Relaxed structures: Sc2SeS

In Sc2SeS, a fraction x of the Sc atoms was replaced by Y. Every composition used one cell of 12 atoms with 6 of these sites, and the atoms and the lattice relaxed.

Sc2SeS (R3m), relaxed in HISS:
{"group": "R3m", "cell": {"a": 3.668, "c": 19.278}, "sites": [["S", "3a", 0, 0, 0.5955], ["Sc", "3a", 0, 0, 0.1855], ["Sc", "3a", 0, 0, 0.9996], ["Se", "3a", 0, 0, 0.4241]]}

YSc5Se3S3 (Cm), relaxed in PBEsol:
{"group": "Cm", "cell": {"a": 6.362, "b": 11.02, "c": 6.825, "beta": 108.1}, "sites": [["S", "2a", 0.4178, 0, 0.2222], ["S", "4b", 0.4021, 0.3287, 0.2218], ["Sc", "2a", 0.3192, 0.5, 0.4448], ["Sc", "4b", 0.3123, 0.1646, 0.4429], ["Sc", "4b", 0.4999, 0.1667, 0.0009], ["Se", "2a", 0.0656, 0.5, 0.7215], ["Se", "4b", 0.0777, 0.1717, 0.721], ["Y", "2a", 0.4996, 0.5, 0.9968]]}

YSc5Se3S3 (Cm), relaxed in r2SCAN+rVV10:
{"group": "Cm", "cell": {"a": 6.427, "b": 11.132, "c": 6.875, "beta": 108.15}, "sites": [["S", "2a", 0.0823, 0.5, 0.7796], ["S", "4b", 0.0988, 0.1718, 0.78], ["Sc", "2a", 0.18, 0, 0.5554], ["Sc", "4b", 0.0002, 0.3333, 0.9995], ["Sc", "4b", 0.1879, 0.3357, 0.5564], ["Se", "2a", 0.4333, 0, 0.277], ["Se", "4b", 0.4221, 0.3285, 0.2775], ["Y", "2a", 0.0003, 0, 0.0026]]}

YSc5Se3S3 (Cm), relaxed in HSE06:
{"group": "Cm", "cell": {"a": 6.429, "b": 11.135, "c": 6.859, "beta": 108.21}, "sites": [["S", "2a", 0.082, 0.5, 0.7798], ["S", "4b", 0.099, 0.172, 0.7803], ["Sc", "2a", 0.1801, 0, 0.5563], ["Sc", "4b", 0.1883, 0.3358, 0.5573], ["Sc", "4b", 0.4997, 0.1667, 0.998], ["Se", "2a", 0.4334, 0, 0.2772], ["Se", "4b", 0.4223, 0.3285, 0.2778], ["Y", "2a", 0.4998, 0.5, 0.001]]}

YScSeS (Cm), relaxed in PBEsol:
{"group": "Cm", "cell": {"a": 6.5, "b": 11.272, "c": 6.957, "beta": 108.23}, "sites": [["S", "2a", 0.2444, 0, 0.7882], ["S", "4b", 0.2718, 0.3317, 0.789], ["Sc", "2a", 0.3487, 0.5, 0.5598], ["Sc", "4b", 0.1685, 0.1683, 0.9995], ["Se", "2a", 0.0903, 0, 0.2673], ["Se", "4b", 0.0903, 0.3316, 0.2705], ["Y", "2a", 0.1631, 0.5, 0.0011], ["Y", "4b", 0.3531, 0.1644, 0.5535]]}

YScSeS (Cm), relaxed in r2SCAN+rVV10:
{"group": "Cm", "cell": {"a": 6.567, "b": 11.389, "c": 7.01, "beta": 108.29}, "sites": [["S", "2a", 0.2452, 0, 0.79], ["S", "4b", 0.2723, 0.3311, 0.7911], ["Sc", "2a", 0.3482, 0.5, 0.5604], ["Sc", "4b", 0.1682, 0.168, 0.9991], ["Se", "2a", 0.09, 0, 0.2661], ["Se", "4b", 0.0899, 0.3315, 0.2691], ["Y", "2a", 0.1634, 0.5, 0.0009], ["Y", "4b", 0.3531, 0.1642, 0.5527]]}

YScSeS (Cm), relaxed in HSE06:
{"group": "Cm", "cell": {"a": 6.571, "b": 11.396, "c": 6.992, "beta": 108.37}, "sites": [["S", "2a", 0.0884, 0, 0.2097], ["S", "4b", 0.0607, 0.3309, 0.2085], ["Sc", "2a", 0.4851, 0, 0.4383], ["Sc", "4b", 0.1656, 0.168, 0.0024], ["Se", "2a", 0.2434, 0, 0.7338], ["Se", "4b", 0.2432, 0.3316, 0.7307], ["Y", "2a", 0.1705, 0.5, 0.0006], ["Y", "4b", 0.4798, 0.3358, 0.4465]]}

YScSeS (Cm), relaxed in HISS:
{"group": "Cm", "cell": {"a": 6.57, "b": 11.394, "c": 6.985, "beta": 108.4}, "sites": [["S", "2a", 0.0885, 0, 0.2088], ["S", "4b", 0.0602, 0.3304, 0.2073], ["Sc", "2a", 0.4857, 0, 0.4379], ["Sc", "4b", 0.1657, 0.1679, 0.0024], ["Se", "2a", 0.2436, 0, 0.7345], ["Se", "4b", 0.2434, 0.3315, 0.7315], ["Y", "2a", 0.1705, 0.5, 0.0011], ["Y", "4b", 0.4797, 0.3361, 0.447]]}

Y5ScSe3S3 (Cm), relaxed in PBEsol:
{"group": "Cm", "cell": {"a": 6.608, "b": 11.446, "c": 7.111, "beta": 108.06}, "sites": [["S", "2a", 0.2512, 0, 0.7776], ["S", "4b", 0.2632, 0.3363, 0.7778], ["Sc", "2a", 0.3534, 0.5, 0.561], ["Se", "2a", 0.0851, 0, 0.2773], ["Se", "4b", 0.0972, 0.337, 0.28], ["Y", "2a", 0.1635, 0.5, 0.9993], ["Y", "4b", 0.169, 0.1681, 0.0023], ["Y", "4b", 0.351, 0.1663, 0.5531]]}

Y5ScSe3S3 (Cm), relaxed in r2SCAN+rVV10:
{"group": "Cm", "cell": {"a": 6.68, "b": 11.571, "c": 7.162, "beta": 108.13}, "sites": [["S", "2a", 0.2524, 0, 0.7796], ["S", "4b", 0.2636, 0.3363, 0.7798], ["Sc", "2a", 0.3535, 0.5, 0.5615], ["Se", "2a", 0.0854, 0, 0.2757], ["Se", "4b", 0.0962, 0.3366, 0.2782], ["Y", "2a", 0.1636, 0.5, 0.9994], ["Y", "4b", 0.1687, 0.1681, 0.0015], ["Y", "4b", 0.351, 0.1664, 0.5531]]}

Y5ScSe3S3 (Cm), relaxed in HSE06:
{"group": "Cm", "cell": {"a": 6.684, "b": 11.578, "c": 7.145, "beta": 108.2}, "sites": [["S", "2a", 0.0809, 0, 0.2204], ["S", "4b", 0.0697, 0.3362, 0.2202], ["Sc", "2a", 0.4795, 0, 0.4375], ["Se", "2a", 0.2481, 0, 0.7238], ["Se", "4b", 0.2368, 0.3367, 0.7213], ["Y", "2a", 0.1701, 0.5, 0.0018], ["Y", "4b", 0.1651, 0.1681, 0.9997], ["Y", "4b", 0.4822, 0.3336, 0.4464]]}

Y2SeS (R3m), relaxed in r2SCAN:
{"group": "R3m", "cell": {"a": 3.908, "c": 20.619}, "sites": [["S", "3a", 0, 0, 0.5951], ["Se", "3a", 0, 0, 0.4245], ["Y", "3a", 0, 0, 0.0001], ["Y", "3a", 0, 0, 0.185]]}

Y2SeS (R3m), relaxed in r2SCAN+rVV10:
{"group": "R3m", "cell": {"a": 3.892, "c": 20.567}, "sites": [["S", "3a", 0, 0, 0.595], ["Se", "3a", 0, 0, 0.4245], ["Y", "3a", 0, 0, 0.0002], ["Y", "3a", 0, 0, 0.1849]]}

Y2SeS (R3m), relaxed in HSE06:
{"group": "R3m", "cell": {"a": 3.895, "c": 20.511}, "sites": [["S", "3a", 0, 0, 0.595], ["Se", "3a", 0, 0, 0.4247], ["Y", "3a", 0, 0, 0.1851], ["Y", "3a", 0, 0, 0.9998]]}

Y2SeS (R3m), relaxed in HISS:
{"group": "R3m", "cell": {"a": 3.897, "c": 20.481}, "sites": [["S", "3a", 0, 0, 0.5953], ["Se", "3a", 0, 0, 0.4245], ["Y", "3a", 0, 0, 0.1851], ["Y", "3a", 0, 0, 0.9998]]}
